Relaxed structures: PtFe3

The outermost plane of Pt on both faces of a (111) film of PtFe3 was replaced by Ni, Pd or Au. The film has 16 atoms in its cell. They relaxed, at the in-plane lattice that an earlier step gave it.

A (111) film of PtFe3, about 8 Å thick, spin-polarized, relaxed in PBEsol:
16
Lattice="5.194 0 0 -2.597 4.4982 0 0 0 19.3612" pbc="T T F"
Fe 0 1.468 6.511
Pt 2.597 1.499 6.5
Fe -1.326 3.764 6.511
Fe 1.326 3.764 6.511
Fe 1.293 0.746 8.635
Fe 3.901 0.746 8.635
Pt 0 2.999 8.596
Fe 2.597 3.005 8.635
Fe -1.293 2.252 10.726
Fe 1.293 2.252 10.726
Fe 0 4.492 10.726
Pt 0 0 10.765
Fe 0 1.531 12.851
Pt 2.597 1.499 12.861
Fe -1.271 3.733 12.851
Fe 1.271 3.733 12.851

A (111) film of PtFe3, about 8 Å thick, with Ni for the outermost Pt, spin-polarized, relaxed in PBEsol:
16
Lattice="5.194 0 0 -2.597 4.4982 0 0 0 19.3617" pbc="T T F"
Fe 0 1.464 6.578
Ni 2.597 1.499 6.64
Fe -1.329 3.766 6.578
Fe 1.329 3.766 6.578
Fe 1.308 0.755 8.625
Fe 3.886 0.755 8.625
Pt 0 2.999 8.635
Fe 2.597 2.988 8.625
Pt 0 0 10.727
Fe 2.597 0.011 10.737
Fe 1.308 2.244 10.737
Fe 3.886 2.244 10.737
Ni 2.597 1.499 12.722
Fe 0 1.535 12.784
Fe -1.268 3.731 12.784
Fe 1.268 3.731 12.784

A (111) film of PtFe3, about 8 Å thick, with Pd for the outermost Pt, spin-polarized, relaxed in PBEsol:
16
Lattice="5.194 0 0 -2.597 4.4982 0 0 0 19.3617" pbc="T T F"
Pd 2.597 1.499 6.465
Fe 0 1.452 6.556
Fe -1.34 3.772 6.556
Fe 1.34 3.772 6.556
Fe 1.303 0.752 8.636
Fe 3.891 0.752 8.636
Pt 0 2.999 8.607
Fe 2.597 2.993 8.636
Fe 2.597 0.005 10.726
Fe 1.303 2.246 10.726
Fe 3.891 2.246 10.726
Pt 0 0 10.755
Fe 0 1.547 12.805
Fe -1.257 3.725 12.805
Fe 1.257 3.725 12.805
Pd 2.597 1.499 12.897

A (111) film of PtFe3, about 8 Å thick, with Au for the outermost Pt, spin-polarized, relaxed in PBEsol:
16
Lattice="5.194 0 0 -2.597 4.4982 0 0 0 19.3617" pbc="T T F"
Au 2.597 1.499 6.368
Fe 0 1.455 6.564
Fe -1.337 3.771 6.564
Fe 1.337 3.771 6.564
Fe 1.309 0.756 8.635
Fe 3.885 0.756 8.635
Pt 0 2.999 8.623
Fe 2.597 2.987 8.635
Pt 0 0 10.739
Fe 2.597 0.012 10.727
Fe 1.309 2.243 10.727
Fe 3.885 2.243 10.727
Fe 0 1.544 12.798
Fe -1.26 3.726 12.798
Fe 1.26 3.726 12.798
Au 2.597 1.499 12.993
